Sb2Ga2STeSe4 (Cm)

Sb2Ga2STeSe4 was built from In2Ga2SSe5 (Cm; itself made from In2Se3 by substitution) by replacing In by Sb, then replacing 20% of the Se by Te in an ordered pattern.

The geometry is from r2SCAN+D3(BJ) (VASP, 450 eV cutoff) under symmetry constraints. Single-point runs followed with the hybrid HSE06+D3(BJ) (VASP). Values from rev-vdW-DF2 (VASP) follow a separate relaxation.

Computing times, on virtual CPUs of a shared Intel Xeon server
Method | k-points | One run
r2SCAN+D3(BJ) (VASP) | 8×5×8 | 3.7 min on 8 CPUs
rev-vdW-DF2 (VASP) | 8×5×8 | 2.7 min on 8 CPUs
HSE06+D3(BJ) (VASP) | 4×3×4 | 29 min on 16 CPUs
One run is the wall time to compute the 10-atom cell from scratch, at fixed geometry with those k-points, plus any analysis of its bands, orbitals and charges, which differs between methods.

Spin-orbit coupling is left out of the properties listed below, though the crystal holds Sb and Te. The formation energy's elemental references include the S8 molecule. The density of states is a broadened average over interpolated bands, and can be 20% or more from the value at the Fermi level itself.

The crystal is monoclinic (Cm). Its primitive cell in POSCAR format:
Sb2Ga2STeSe4
1.0
0 -3.7888 0
7.0225 0 -0.0198
-4.0483 1.8944 9.5842
S Ga Te Se Sb
1 2 1 4 2
Direct
0.9945 0.9517 0.9889
0.9005 0.2575 0.801
0.4087 0.7849 0.8173
0.8339 0.5105 0.6679
0.6757 0.0091 0.3513
0.4934 0.4519 0.9868
0.3423 0.0092 0.6845
0.1707 0.5061 0.3414
0.5877 0.2555 0.1753
0.0927 0.7637 0.1854

Method | Band gap (eV) | Formation energy (eV/atom) | Volume per atom (Å³) | Density of states within 0.4 eV of E_F (states/eV per atom)
r2SCAN+D3(BJ) | 0.26 | −0.366 | 25.47 | n/a
HSE06+D3(BJ) | 0.57 | n/a | n/a | n/a
rev-vdW-DF2 | 0.00 | −0.323 | 25.66 | 0.14